Relaxed structures: Mo3GaC2

In Mo3GaC2, every Ga atom was replaced by Al or In. Each began in the structure of Mo3GaC2, and the atoms and the lattice relaxed within its symmetry.

Mo3GaC2 (P63/mmc), relaxed in SOGGA (VASP):
{"group": "P6_3/mmc", "cell": {"a": 3.038, "c": 18.115}, "sites": [["C", "4f", "1/3", "2/3", 0.5708], ["Ga", "2b", 0, 0, 0.25], ["Mo", "2a", 0, 0, 0], ["Mo", "4f", "1/3", "2/3", 0.1319]]}

Mo3AlC2 (P63/mmc), relaxed in r2SCAN (our DFT code):
{"group": "P6_3/mmc", "cell": {"a": 3.051, "c": 18.499}, "sites": [["Al", "2b", 0, 0, 0.25], ["C", "4f", "1/3", "2/3", 0.5704], ["Mo", "2a", 0, 0, 0], ["Mo", "4f", "1/3", "2/3", 0.1311]]}

Mo3AlC2 (P63/mmc), relaxed in SOGGA (VASP):
{"group": "P6_3/mmc", "cell": {"a": 3.027, "c": 18.387}, "sites": [["Al", "2b", 0, 0, 0.25], ["C", "4f", "1/3", "2/3", 0.5701], ["Mo", "2a", 0, 0, 0], ["Mo", "4f", "1/3", "2/3", 0.1308]]}

Mo3AlC2 (P63/mmc), relaxed in HSE06 (our DFT code):
{"group": "P6_3/mmc", "cell": {"a": 3.032, "c": 18.402}, "sites": [["Al", "2b", 0, 0, 0.25], ["C", "4f", "1/3", "2/3", 0.5702], ["Mo", "2a", 0, 0, 0], ["Mo", "4f", "1/3", "2/3", 0.1304]]}

Mo3InC2 (P63/mmc), relaxed in PBEsol (our DFT code):
{"group": "P6_3/mmc", "cell": {"a": 3.079, "c": 18.942}, "sites": [["C", "4f", "1/3", "2/3", 0.5677], ["In", "2b", 0, 0, 0.25], ["Mo", "2a", 0, 0, 0], ["Mo", "4f", "1/3", "2/3", 0.1245]]}

Mo3InC2 (P63/mmc), relaxed in SOGGA (VASP):
{"group": "P6_3/mmc", "cell": {"a": 3.069, "c": 18.922}, "sites": [["C", "4f", "1/3", "2/3", 0.5676], ["In", "2b", 0, 0, 0.25], ["Mo", "2a", 0, 0, 0], ["Mo", "4f", "1/3", "2/3", 0.1246]]}

Mo3InC2 (P63/mmc), relaxed in HSE06 (our DFT code):
{"group": "P6_3/mmc", "cell": {"a": 3.08, "c": 18.983}, "sites": [["C", "4f", "1/3", "2/3", 0.5677], ["In", "2b", 0, 0, 0.25], ["Mo", "2a", 0, 0, 0], ["Mo", "4f", "1/3", "2/3", 0.1235]]}

Mo3AlC2 (P63/mmc), held on the lattice of Mo3GaC2, relaxed in r2SCAN (our DFT code):
{"group": "P6_3/mmc", "cell": {"a": 3.069, "c": 18.202}, "sites": [["Al", "2b", 0, 0, 0.25], ["C", "4f", "1/3", "2/3", 0.5708], ["Mo", "2a", 0, 0, 0], ["Mo", "4f", "1/3", "2/3", 0.1315]]}

Mo3AlC2 (P63/mmc), held on the lattice of Mo3GaC2, relaxed in PBEsol (our DFT code):
{"group": "P6_3/mmc", "cell": {"a": 3.047, "c": 18.125}, "sites": [["Al", "2b", 0, 0, 0.25], ["C", "4f", "1/3", "2/3", 0.5706], ["Mo", "2a", 0, 0, 0], ["Mo", "4f", "1/3", "2/3", 0.1314]]}

Mo3AlC2 (P63/mmc), held on the lattice of Mo3GaC2, relaxed in SOGGA (VASP):
{"group": "P6_3/mmc", "cell": {"a": 3.038, "c": 18.118}, "sites": [["Al", "2b", 0, 0, 0.25], ["C", "4f", "1/3", "2/3", 0.5704], ["Mo", "2a", 0, 0, 0], ["Mo", "4f", "1/3", "2/3", 0.1313]]}

Mo3AlC2 (P63/mmc), held on the lattice of Mo3GaC2, relaxed in HSE06 (our DFT code):
{"group": "P6_3/mmc", "cell": {"a": 3.048, "c": 18.174}, "sites": [["Al", "2b", 0, 0, 0.25], ["C", "4f", "1/3", "2/3", 0.5705], ["Mo", "2a", 0, 0, 0], ["Mo", "4f", "1/3", "2/3", 0.1307]]}
